Relaxed structures: Sn3N4

Films of Sn3N4 with (0001) faces were cut to different thicknesses. Each has the bulk's composition, and bare surfaces. The in-plane lattice was held at the bulk's, and all atoms relaxed.

The (0001) surface of Sn3N4 (P63/m), 3.5 Å film, relaxed in PBE (GPAW):
14
Lattice="8.9172 0 0 -4.4586 7.7225 0 0 0 14.7357" pbc="T T F"
N 0 5.148 5.853
N 5.442 0.861 6.662
N 2.483 2.579 6.662
N 5.451 4.282 6.662
Sn 0.77 3.575 7.04
Sn -1.747 5.268 7.04
Sn 0.977 6.602 7.04
Sn 3.481 1.121 7.695
Sn 6.206 2.455 7.695
Sn 3.689 4.147 7.695
N -0.992 3.44 8.073
N 1.975 5.143 8.073
N -0.983 6.862 8.073
N 4.459 2.574 8.883

The (0001) surface of Sn3N4 (P63/m), 5.2 Å film, relaxed in PBE (GPAW):
21
Lattice="8.9172 0 0 -4.4586 7.7225 0 0 0 16.4713" pbc="T T F"
N 0 5.148 5.894
N 6.353 0.603 6.414
N 1.804 1.919 6.414
N 5.218 5.2 6.414
Sn 0.352 3.211 6.651
Sn -1.854 5.812 6.651
Sn 1.502 6.422 6.651
Sn 2.705 1.456 8.236
Sn 6.304 1.614 8.236
N 4.459 2.574 8.236
N -1.107 3.218 8.236
Sn 4.367 4.652 8.236
N 2.225 5.155 8.236
N -1.119 7.072 8.236
Sn 0.352 3.211 9.82
Sn -1.854 5.812 9.82
Sn 1.502 6.422 9.82
N 6.353 0.603 10.058
N 1.804 1.919 10.058
N 5.218 5.2 10.058
N 0 5.148 10.577

The (0001) surface of Sn3N4 (P63/m), 6.9 Å film, relaxed in PBE (GPAW):
28
Lattice="8.9172 0 0 -4.4586 7.7225 0 0 0 18.207" pbc="T T F"
N 0 5.148 6.122
N 5.831 0.291 6.39
N 1.796 2.527 6.39
N 5.75 4.904 6.39
Sn -0.043 3.17 6.709
Sn 1.735 6.1 6.709
Sn -1.692 6.175 6.709
Sn 6.071 1.328 8.12
Sn 2.573 1.801 8.12
Sn 4.732 4.594 8.12
N -1.203 2.583 8.271
N 2.823 5.389 8.271
N -1.62 7.473 8.271
N 4.459 2.574 8.444
N 0 5.148 9.763
N 6.079 0.25 9.936
N 1.636 2.333 9.936
N 5.661 5.139 9.936
Sn -0.274 3.129 10.087
Sn 1.886 5.921 10.087
Sn -1.612 6.395 10.087
Sn 6.15 1.548 11.498
Sn 2.724 1.622 11.498
Sn 4.502 4.553 11.498
N -1.291 2.819 11.817
N 2.663 5.195 11.817
N -1.372 7.431 11.817
N 4.459 2.574 12.085

The (0001) surface of Sn3N4 (P63/m), 8.7 Å film, relaxed in PBE (GPAW):
35
Lattice="8.9172 0 0 -4.4586 7.7225 0 0 0 19.9426" pbc="T T F"
N 0 5.148 6.127
N 6.048 0.326 6.378
N 1.717 2.321 6.378
N 5.61 5.075 6.378
Sn -0.046 3.144 6.666
Sn 1.759 6.11 6.666
Sn -1.713 6.191 6.666
Sn 6.073 1.319 8.167
Sn 2.564 1.804 8.167
N -1.336 2.783 8.227
Sn 4.739 4.6 8.167
N 2.716 5.174 8.227
N -1.381 7.488 8.227
N 4.459 2.574 8.279
N 6.326 0.293 9.971
N 1.549 2.098 9.971
Sn -0.253 3.095 9.971
N 0 5.148 9.971
N 5.5 5.332 9.971
Sn 1.905 5.955 9.971
Sn -1.651 6.394 9.971
N 4.459 2.574 11.663
N -1.336 2.783 11.716
N 2.716 5.174 11.716
N -1.381 7.488 11.716
Sn 6.073 1.319 11.776
Sn 2.564 1.804 11.776
Sn 4.739 4.6 11.776
Sn -0.046 3.144 13.276
Sn 1.759 6.11 13.276
Sn -1.713 6.191 13.276
N 6.048 0.326 13.565
N 1.717 2.321 13.565
N 5.61 5.075 13.565
N 0 5.148 13.815
